Computed properties of LaTa2Si2 (I4/mmm)

LaTa2Si2 was modelled from LaTa2Ge2 (I4/mmm) by replacing Ge by Si.

How was it computed?
VASP relaxed the cell in r2SCAN, with PBE PAW potentials (Si, La, Ta_pv), a 500 eV cutoff, Gaussian smearing of 0.1 eV. That geometry also served for the hybrid HSE06 (VASP). A copy was also relaxed with PBEsol (Quantum ESPRESSO) and the machine-learned potential PET-OMAD-S.

Computing times, on virtual CPUs of a shared Intel Xeon server
Method | k-points | One run
r2SCAN (VASP) | 9×9×9 | not given
r2SCAN (GPAW) | 9×9×9 | 8.5 min on 8 CPUs
PBEsol (Quantum ESPRESSO) | 9×9×9 | not given
rMS-RPBEl (VASP) | 9×9×9 | not given
HSE06 (VASP) | 8×8×8 | not given
PET-OMAD-S | n/a | under 1 s on 1 CPU
One run is the wall time to compute the 5-atom cell from scratch, at fixed geometry with those k-points, plus any analysis of its bands, orbitals and charges, which differs between methods. HSE06 (VASP) takes its exact exchange from every second k-point along each axis.

HSE06 tends to make a metal's bands too wide and its moments too large, so a GGA is often nearer to measurement. The density of states is a broadened average over interpolated bands, and can be 20% or more from the value at the Fermi level itself.

Where are the atoms?
The crystal is tetragonal (I4/mmm). Its primitive cell in POSCAR format:
LaTa2Si2
1.0
0 0 -4.1036
0 -4.1036 0
-5.9301 2.0518 2.0518
Si La Ta
2 1 2
Direct
0.6072 0.6072 0.2144
0.3928 0.3928 0.7856
0 0 0
0.75 0.25 0.5
0.25 0.75 0.5

What is known of its stability?
At 0 K, PET-OMAD-S finds almost no stiffness against one strain.

What does the calculation predict?
Method | Formation energy (eV/atom) | Volume per atom (Å³) | Density of states at E_F (states/eV per atom)
r2SCAN | −0.636 | 19.97 | 0.33
HSE06 | n/a | n/a | 0.23
PBEsol | −0.617 | 19.44 | 0.37
PET-OMAD-S | −0.552 | 19.39 | n/a

It has no band gap in r2SCAN, and the states at the Fermi level are mainly Ta d. It has none in HSE06 either.